Relaxed structures: TaMo8

Hydrostatic pressure was applied to TaMo8. The atoms and the lattice relaxed at each pressure.

TaMo8 (I4/mmm), relaxed in optB88-vdW (CP2K):
{"group": "I4/mmm", "cell": {"a": 9.556, "c": 3.186}, "sites": [["Mo", "8h", 0.1688, 0.1688, 0.5], ["Mo", "8i", 0, 0.3343, 0], ["Ta", "2a", 0, 0, 0]]}

TaMo8 (I4/mmm), at 4.5 GPa, relaxed in HSE06 (our DFT code):
{"group": "I4/mmm", "cell": {"a": 9.411, "c": 3.132}, "sites": [["Mo", "8h", 0.1693, 0.1693, 0.5], ["Mo", "8i", 0, 0.3344, 0], ["Ta", "2a", 0, 0, 0]]}

TaMo8 (I4/mmm), at 4.5 GPa, relaxed in optB88-vdW (CP2K):
{"group": "I4/mmm", "cell": {"a": 9.501, "c": 3.168}, "sites": [["Mo", "8h", 0.1687, 0.1687, 0.5], ["Mo", "8i", 0, 0.3342, 0], ["Ta", "2a", 0, 0, 0]]}
